InAl2AsSb2 (I-4m2)

InAl2AsSb2 was built from InGa2AsSb2 (I-4m2; itself made from GaSb by substitution) by replacing Ga by Al.

VASP relaxed the cell in LDA, with PBE PAW potentials (Al, As, In_d, Sb), a 520 eV cutoff, Gaussian smearing of 0.1 eV. That geometry also served for the hybrid HSE06 (VASP) and r2SCAN (GPAW). A copy was also relaxed with the machine-learned potential PET-MAD-S 1.6.

Computing times, on virtual CPUs of a shared server
Method | k-points | One run
LDA (VASP) | 9×9×9 | not given
r2SCAN (GPAW) | 9×9×9 | 14 min on 8 CPUs
HSE06 (VASP) | 5×5×5 | not given
PET-MAD-S 1.6 | n/a | under 1 s on 1 CPU
One run is the wall time to compute the 6-atom cell from scratch, at fixed geometry with those k-points, plus any analysis of its bands, orbitals and charges, which differs between methods.

Band gap (eV): LDA gives 0.37, HSE06 gives 1.17, r2SCAN gives 0.87
Formation energy (eV/atom): LDA gives −0.183, PET-MAD-S 1.6 gives −0.319
Volume per atom (Å³): LDA gives 28.04, PET-MAD-S 1.6 gives 28.82
Bulk modulus (GPa): PET-MAD-S 1.6 gives 53
Harmonic-mean electron mass (m_e): LDA gives 0.049
Harmonic-mean hole mass (m_e): LDA gives 0.10

In LDA the gap is direct; the valence edge is mainly Sb p.

At 0 K, PET-MAD-S 1.6 finds no imaginary vibration in a supercell of 24 atoms.

The crystal is tetragonal (I-4m2). Its primitive cell in JSON:
{"lattice_angstrom": [[0.0, -4.2998, 0.0], [-4.2998, 0.0, 0.0], [2.1499, -2.1499, -9.0989]], "species": ["Al", "Al", "As", "In", "Sb", "Sb"], "fractional": [[0.322, 0.678, 0.3559], [0.678, 0.322, 0.6441], [0.75, 0.75, 0.5], [0.0, 0.0, 0.0], [0.4057, 0.0943, 0.1887], [0.0943, 0.4057, 0.8113]]}

Al has 2 As at 2.52 and 2 Sb at 2.63 Å; In has 4 Sb at 2.75 Å.